Magnetic moments of Ba2ReCrO6 (I4/mmm)

The starting structure is that of Ba2CoWO6 (I4/mmm), with Co replaced by Cr, and W replaced by Re.

Method
VASP relaxed the atoms and the lattice in PBE+U, with PBE PAW potentials (O, Cr_pv, Ba_sv_GW, Re), a 520 eV cutoff, Gaussian smearing of 0.05 eV, U = 3.7 eV on Cr d and 4×4×3 k-points along the computed cell's own vectors. r2SCAN was run once at that geometry, with no U, from the same starting spins. Its potential for Cr has the 3p shell in the core. The spins are collinear and spin–orbit coupling is left out, so no moment has an orbital part. An atom's moment is the part within a sphere round it, so the atoms' moments needn't add up to the cell's. In a test, such moments on V to Ni lay typically 0.2 to 0.4 μB from measured ordered moments. In a test, a search of spin orders like the one below ended with antiparallel spins for three in four known antiferromagnets, and with parallel ones for seven in eight ferromagnets.

Computing times, on virtual CPUs of a shared Intel Xeon server
Method | k-points | Work | Runs | Total CPU time
PBE+U (VASP) | 4×4×3 | 1 cell of 20 atoms, relaxed | 9 | 3.2 h
r2SCAN (VASP) | 4×4×3 | 1 cell of 20 atoms, fixed geometry | 1 | 45 min
A total includes any relaxation, mostly from another method's geometry, and further runs for band edges, spin states, other properties or references, whose cells and meshes can differ.

The relaxed crystal lies within 0.1 Å of the higher symmetry Fm-3m. In a test of crystals so near a higher symmetry, about one in twenty had stopped over 1 meV per atom short of its minimum. In a metal, r2SCAN tends to overstate moments. The PBE+U formation energy is against the pure elements, each relaxed by the same method but with no U on Cr. It includes the fitted corrections of Wang et al. (2021) that the Materials Project uses: −0.687 eV for each O and −1.999 eV for each Cr. In a test on known compounds, such values lay typically 0.05 eV per atom from measured enthalpies, and over 0.18 in one case of ten. It doesn't show whether the crystal is stable against other compounds.

Results
Property | Method and value
Net spin moment of the 20-atom cell | PBE+U gives 0.00 μB, r2SCAN gives 0.00 μB
Formation energy | PBE+U gives −2.616 eV/atom
Volume | PBE+U gives 13.21 Å³ per atom

In PBE+U the state given has antiparallel spins that cancel, and no gap or one of under 0.1 eV. Its spins started with sizes of 4 μB on Cr and 1 μB on Re. The cell was doubled to hold this order. The crystal was first relaxed from a start with parallel spins, and two other patterns of signs were then tried at that geometry. The lower lay 65 meV per atom of Cr or Re below the first state, so it was relaxed in its turn and is the one given. The first had parallel spins, with a net moment of 8.26 μB for this cell. An order that wasn't tried may lie lower. The relaxation kept the symmetry of the atoms and their starting spins. Any distortions of under 0.02 Å were then averaged out. r2SCAN reached another spin state than PBE+U did.

Structure
The crystal is tetragonal (I4/mmm). Its 20-atom cell in POSCAR format:
Ba2ReCrO6
1.0
-2.8558 2.8558 -4.0386
2.8558 -2.8558 -4.0386
-5.7265 -5.7265 0
O Cr Ba Re
12 2 4 2
Direct
0.2456 0.2456 0
0 0 0.7505
0.7544 0.2456 0
0.2456 0.7544 0
0.5 0.5 0.7495
0.7544 0.7544 0
0.7456 0.7456 0.5
0.5 0.5 0.2505
0.2544 0.7456 0.5
0.7456 0.2544 0.5
0 0 0.2495
0.2544 0.2544 0.5
0.5 0.5 0
0 0 0.5
0.5 0 0.75
0 0.5 0.75
0 0.5 0.25
0.5 0 0.25
0 0 0
0.5 0.5 0.5

Spin moments in μB, in the same order of atoms:
PBE+U: 0.02 0.05 0.02 0.02 −0.05 0.02 −0.02 −0.05 −0.02 −0.02 0.05 −0.02 2.76 −2.76 0.00 0.00 0.00 0.00 0.86 −0.86
r2SCAN: 0.04 0.06 0.04 0.04 −0.06 0.04 −0.04 −0.06 −0.04 −0.04 0.06 −0.04 2.69 −2.69 0.00 0.00 0.00 0.00 1.39 −1.39